Crystal record: InGaSe3 (R-3)

This crystal was derived from InGaO3 (R-3; itself made from In2O3 by substitution) by replacing O by Se.

We optimised the atoms and lattice with plane-wave PBE in our DFT code, keeping the symmetry. For comparison we relaxed it with r2SCAN (our DFT code).

Computing times, on virtual CPUs of a shared Intel Xeon (Granite Rapids) server
Method | k-points | One run
PBE (our DFT code) | 7×7×7 | 2.8 min on 1 CPU
r2SCAN (our DFT code) | 7×7×7 | 2.5 min on 2 CPUs
One run is the wall time to compute the 10-atom cell from scratch, at fixed geometry with those k-points, plus any analysis of its bands, orbitals and charges, which differs between methods.

The density of states is a broadened average over interpolated bands, and can be 20% or more from the value at the Fermi level itself. The orbitals' densities at the program's own Fermi level add up to more than the PBE density of states. Two such values in three are over 10% too low, and some by half.

Formation energy (eV/atom): PBE gives −0.425, r2SCAN gives −0.559
Volume per atom (Å³): PBE gives 24.47, r2SCAN gives 23.64
Bulk modulus (GPa): PBE gives 59
Density of states at E_F (states/eV per atom): PBE gives 0.03, r2SCAN gives 0.01
Shear modulus (GPa): PBE gives 16
Debye temperature from elasticity (K): PBE gives 192
Highest phonon at Γ (cm⁻¹): PBE gives 200

It has no band gap in PBE, and the states at the Fermi level are mainly Se p. Local-orbital BLYP in the program SIESTA disagrees on the volume per atom, giving 26.91 Å³. The machine-learned potential MACE-MPA-0 has no result, as it relaxes the crystal to another structure.

At 0 K, PBE finds no imaginary vibration at the zone centre.

The crystal is trigonal (R-3). Its primitive cell in extended XYZ format, in Å:
10
Lattice="3.3918 1.9583 6.1394 -3.3918 1.9583 6.1394 0 -3.9165 6.1394" pbc="T T T"
Se -2.285 -0.266 7.621
Se 0.913 2.112 7.621
Se 1.373 -1.846 7.621
Se 2.285 0.266 10.798
Se -1.373 1.846 10.798
Se -0.913 -2.112 10.798
Ga 0 0 12.001
Ga 0 0 6.417
In 0 0 15.855
In 0 0 2.563